Relaxed structures: TiRh6Al5

One point defect at a time was put into TiRh6Al5: Al vacancy (site 1 of 3); Al vacancy (site 3 of 3); Rh vacancy (next to 7 Al and 1 Ti). The perfect cell has 36 atoms. Its lattice was held, and the atoms relaxed.

A neutral Al vacancy (site 1 of 3) in TiRh6Al5 (Cmmm), 36-atom cell, relaxed in r2SCAN:
{"group": "C2/m", "cell": {"a": 12.69, "b": 12.678, "c": 7.369, "beta": 125.03}, "sites": [["Al", "4g", 0, 0.1666, 0], ["Al", "4h", 0, 0.3331, 0.5], ["Al", "4i", 0.1676, 0.5, 0.4993], ["Al", "8j", 0.1638, 0.163, 0.5012], ["Al", "8j", 0.1667, 0.3316, 0.998], ["Rh", "4i", 0.0825, 0.5, 0.7465], ["Rh", "4i", 0.0841, 0, 0.2538], ["Rh", "4i", 0.2496, 0, 0.7504], ["Rh", "8j", 0.0833, 0.167, 0.7503], ["Rh", "8j", 0.0844, 0.3324, 0.2516], ["Rh", "8j", 0.2494, 0.3329, 0.7458], ["Ti", "2b", 0, 0.5, 0], ["Ti", "4i", 0.1627, 0, 0.9942]]}

A neutral Al vacancy (site 1 of 3) in TiRh6Al5 (Cmmm), 36-atom cell, relaxed in PBEsol:
{"group": "C2/m", "cell": {"a": 12.653, "b": 12.64, "c": 7.351, "beta": 125.01}, "sites": [["Al", "4g", 0, 0.1662, 0], ["Al", "4h", 0, 0.3329, 0.5], ["Al", "4i", 0.1676, 0.5, 0.4992], ["Al", "8j", 0.1636, 0.1629, 0.5012], ["Al", "8j", 0.1667, 0.3321, 0.9979], ["Rh", "4i", 0.0825, 0.5, 0.7465], ["Rh", "4i", 0.0839, 0, 0.2541], ["Rh", "4i", 0.2493, 0, 0.7504], ["Rh", "8j", 0.0833, 0.1667, 0.7503], ["Rh", "8j", 0.0844, 0.3324, 0.2514], ["Rh", "8j", 0.2495, 0.3328, 0.7458], ["Ti", "2b", 0, 0.5, 0], ["Ti", "4i", 0.1628, 0, 0.9946]]}

A neutral Al vacancy (site 3 of 3) in TiRh6Al5 (Cmmm), 36-atom cell, relaxed in r2SCAN:
35
Lattice="4.2301 0 -6.0335 -6.3452 -6.3391 0 -6.3452 6.3391 0" pbc="T T T"
Al -6.331 -2.122 -6.007
Ti -0.011 0.015 -6.026
Al -6.347 2.113 -6.023
Rh -2.118 -4.222 -4.499
Rh -4.217 -2.123 -4.52
Rh -0.005 -2.118 -4.504
Rh -6.345 0.008 -4.527
Rh -2.12 0.004 -4.493
Rh 2.12 0.01 -4.511
Rh -4.226 2.111 -4.513
Rh -0.001 2.123 -4.527
Rh -2.126 4.215 -4.546
Al -4.267 -4.198 -3.012
Al -2.133 -2.102 -3.008
Al -8.419 -0.048 -3.023
Al -4.271 -0.048 -3.01
Al 0 0.021 -3.017
Al -6.345 2.085 -3.017
Al -2.078 2.141 -3.022
Al -4.212 4.238 -3.026
Rh -6.344 -4.216 -1.507
Rh -8.474 -2.123 -1.513
Rh -4.219 -2.124 -1.487
Rh -10.57 0.004 -1.541
Rh -6.345 0.008 -1.506
Rh -2.12 0.01 -1.523
Rh -8.464 2.111 -1.52
Rh -4.227 2.117 -1.535
Rh -6.34 4.221 -1.529
Ti -6.334 -6.324 -0.007
Al -8.46 -4.204 0
Al -6.359 -2.122 -0.027
Ti -8.46 -0.023 0
Al -6.344 2.113 -0.011
Al -8.46 4.216 0

A neutral Al vacancy (site 3 of 3) in TiRh6Al5 (Cmmm), 36-atom cell, relaxed in PBEsol:
35
Lattice="4.2177 0 -6.0204 -6.3266 -6.3201 0 -6.3266 6.3201 0" pbc="T T T"
Al -6.313 -2.11 -5.991
Ti -0.011 0.015 -6.013
Al -6.328 2.1 -6.009
Rh -2.112 -4.21 -4.49
Rh -4.206 -2.116 -4.511
Rh -0.006 -2.112 -4.496
Rh -6.327 0.005 -4.516
Rh -2.114 0.004 -4.483
Rh 2.114 0.01 -4.5
Rh -4.213 2.103 -4.504
Rh -0.001 2.12 -4.517
Rh -2.118 4.203 -4.537
Al -4.256 -4.182 -3.005
Al -2.126 -2.096 -3.001
Al -8.393 -0.05 -3.017
Al -4.26 -0.05 -3.004
Al 0 0.021 -3.01
Al -6.327 2.08 -3.01
Al -2.07 2.138 -3.015
Al -4.201 4.224 -3.019
Rh -6.325 -4.201 -1.504
Rh -8.447 -2.116 -1.509
Rh -4.209 -2.117 -1.484
Rh -10.539 0.004 -1.537
Rh -6.327 0.005 -1.505
Rh -2.114 0.01 -1.52
Rh -8.44 2.103 -1.517
Rh -4.214 2.11 -1.53
Rh -6.321 4.208 -1.524
Ti -6.316 -6.305 -0.008
Al -8.435 -4.198 0
Al -6.34 -2.11 -0.029
Ti -8.435 -0.024 0
Al -6.325 2.1 -0.011
Al -8.435 4.209 0

A neutral Rh vacancy (next to 7 Al and 1 Ti) in TiRh6Al5 (Cmmm), 36-atom cell, relaxed in r2SCAN:
35
Lattice="4.2301 0 -6.0335 -6.3452 -6.3391 0 -6.3452 6.3391 0" pbc="T T T"
Al -0.004 -4.215 -6.021
Al -2.118 -2.12 -6.018
Ti 4.228 0.001 -6.031
Ti 0.004 0.064 -5.994
Al -2.049 2.128 -6.004
Al 2.048 2.131 -5.963
Al 0.002 4.134 -5.981
Rh -2.128 -4.229 -4.477
Rh -4.213 -2.099 -4.498
Rh 0.002 -2.116 -4.504
Rh -6.344 -0.02 -4.511
Rh -2.105 -0.002 -4.524
Rh 2.102 -0.005 -4.516
Rh -4.218 2.114 -4.545
Rh -2.133 4.237 -4.517
Al -4.329 -4.23 -3.059
Al -6.349 -2.201 -3.077
Al -0.002 0.094 -3.058
Al -2.014 2.108 -3.095
Al -2.117 -2.092 -3.005
Al -8.466 -0.013 -3.013
Al -4.222 -0.004 -3.024
Al -6.341 2.095 -3.024
Al -4.224 4.235 -3.023
Rh -4.214 2.106 -1.557
Rh -8.465 -2.139 -1.516
Rh -4.237 -2.106 -1.501
Rh -10.583 0.001 -1.528
Rh -6.349 -0.009 -1.534
Rh -2.103 0.021 -1.53
Rh -8.465 2.12 -1.52
Rh -6.335 4.22 -1.529
Rh -6.357 -4.204 -1.447
Al -2.115 -2.117 -0.012
Ti -8.462 -0.009 -0.012

A neutral Rh vacancy (next to 7 Al and 1 Ti) in TiRh6Al5 (Cmmm), 36-atom cell, relaxed in PBEsol:
35
Lattice="4.2177 0 -6.0204 -6.3266 -6.3201 0 -6.3266 6.3201 0" pbc="T T T"
Al -0.003 -4.208 -6.008
Al -2.113 -2.108 -6.006
Ti 4.215 0.002 -6.018
Ti 0.004 0.059 -5.984
Al -2.035 2.115 -5.989
Al 0.002 4.128 -5.968
Al 2.033 2.119 -5.945
Rh -2.123 -4.216 -4.468
Rh -4.199 -2.092 -4.488
Rh 0.003 -2.107 -4.497
Rh -6.326 -0.021 -4.501
Rh -2.102 -0.005 -4.514
Rh 2.1 -0.007 -4.505
Rh -4.204 2.108 -4.537
Rh -2.129 4.226 -4.509
Al -4.318 -4.216 -3.051
Al -6.33 -2.199 -3.072
Al -0.002 0.098 -3.056
Al -2.005 2.103 -3.089
Al -2.11 -2.087 -2.998
Al -8.44 -0.012 -3.005
Al -4.21 -0.003 -3.018
Al -6.322 2.091 -3.018
Al -4.212 4.221 -3.016
Rh -4.201 2.1 -1.557
Rh -8.439 -2.133 -1.511
Rh -4.226 -2.099 -1.497
Rh -10.553 0.001 -1.525
Rh -6.329 -0.01 -1.53
Rh -2.097 0.022 -1.527
Rh -8.44 2.114 -1.516
Rh -6.316 4.208 -1.525
Rh -6.341 -4.191 -1.439
Al -2.108 -2.105 -0.014
Ti -8.437 -0.009 -0.014
